Computed properties of Ag2MnSnBr6 (R-3)

This crystal was built from Tl2MnSnBr6 (R-3) by replacing Tl by Ag.

Method
VASP relaxed the cell in PBEsol, with PBE PAW potentials (Mn_pv, Br, Ag, Sn_d), a 500 eV cutoff, Gaussian smearing of 0.02 eV. A copy was also relaxed with the hybrid HSE06 (VASP) and the machine-learned potential PET-OMat-S.

Computing times, on virtual CPUs of a shared Intel Xeon server
Method | k-points | One run
PBEsol (VASP) | 4×4×4 | not given
DD-r2SCANH (VASP) | 2×2×2 | not given
HSE06 (VASP) | 2×2×2 | not given
PET-OMat-S | n/a | under 1 s on 1 CPU
PBEsol+DMFT (w2dynamics) | 6×6×6 | 12 min on 8 CPUs
One run is the wall time to compute the 10-atom cell from scratch, at fixed geometry with those k-points, plus any analysis of its bands, orbitals and charges, which differs between methods. One run of DD-r2SCANH (VASP) leaves out the run for its permittivity. Semilocal runs correct the energies, forces and stresses of HSE06 (VASP) for a coarse k-mesh, and a single run's time leaves them out. DMFT's k-points and times are for primitive cells, which can have fewer atoms, and one run covers its bands and all the iterations of its loop.

The formation energy's elemental references include the Br2 molecule and antiferromagnetic fcc Mn. The HSE06 k-mesh is coarse, which can put its gap about 0.05 eV off. The spins were started parallel, and another order may lie lower.

Structure
The crystal is trigonal (R-3). Its primitive cell in extended XYZ format, in Å:
10
Lattice="3.5377 2.0425 6.2816 -3.5377 2.0425 6.2816 0 -4.0849 6.2816" pbc="T T T"
Mn 0 0 0
Br 2.463 0.148 7.792
Br -2.463 -0.148 11.052
Br -1.36 2.059 7.792
Br 1.36 -2.059 11.052
Br -1.103 -2.208 7.792
Br 1.103 2.207 11.052
Sn 0 0 9.422
Ag 0 0 3.474
Ag 0 0 15.37

Stability
At 0 K, PET-OMat-S finds no imaginary vibration in a supercell of 80 atoms.

Properties
Band gap (eV): PBEsol gives 1.25, HSE06 gives 3.21
Formation energy (eV/atom): PBEsol gives −0.658, HSE06 gives −0.851, PET-OMat-S gives −0.718
Spin moment per atom (μB): PBEsol gives 0.50, HSE06 gives 0.50
Volume per atom (Å³): PBEsol gives 27.23, HSE06 gives 29.34, PET-OMat-S gives 29.42

In PBEsol the valence edge is mainly Br p and Mn d; the conduction edge is mainly Mn d. Dynamical mean-field theory (PBEsol+DMFT in w2dynamics; U = 6.8 eV and J = 0.76 eV on Mn d; a static U of 3 eV on Br p) describes the paramagnet at 600 K. Such results depend on U and J, and a gap is typically 0.6 eV off. The paramagnet is an insulator, whose states are 8% Mn d just below the gap and 1% just above. It has a gap of about 2.9 eV and unscreened d moments of up to 4.8 μB.